Relaxed structures: Sr2HfSnO6

In Sr2HfSnO6 at 6 GPa, every Hf atom was replaced by Zr or Nb. Each began in the structure of Sr2HfSnO6, and the atoms and the lattice relaxed at 6 GPa within its symmetry.

Sr2ZrSnO6 (P4/mmm), at 6 GPa, relaxed in PBEsol (Quantum ESPRESSO):
{"group": "P4/mmm", "cell": {"a": 5.711, "c": 4.066}, "sites": [["O", "1b", 0, 0, 0.5], ["O", "1d", 0.5, 0.5, 0.5], ["O", "4j", 0.2485, 0.2485, 0], ["Sn", "1a", 0, 0, 0], ["Sr", "2e", 0, 0.5, 0.5], ["Zr", "1c", 0.5, 0.5, 0]]}

Sr2NbSnO6 (P4/mmm), at 6 GPa, relaxed in PBEsol (Quantum ESPRESSO):
{"group": "P4/mmm", "cell": {"a": 5.67, "c": 3.994}, "sites": [["Nb", "1c", 0.5, 0.5, 0], ["O", "1b", 0, 0, 0.5], ["O", "1d", 0.5, 0.5, 0.5], ["O", "4j", 0.2506, 0.2506, 0], ["Sn", "1a", 0, 0, 0], ["Sr", "2e", 0, 0.5, 0.5]]}
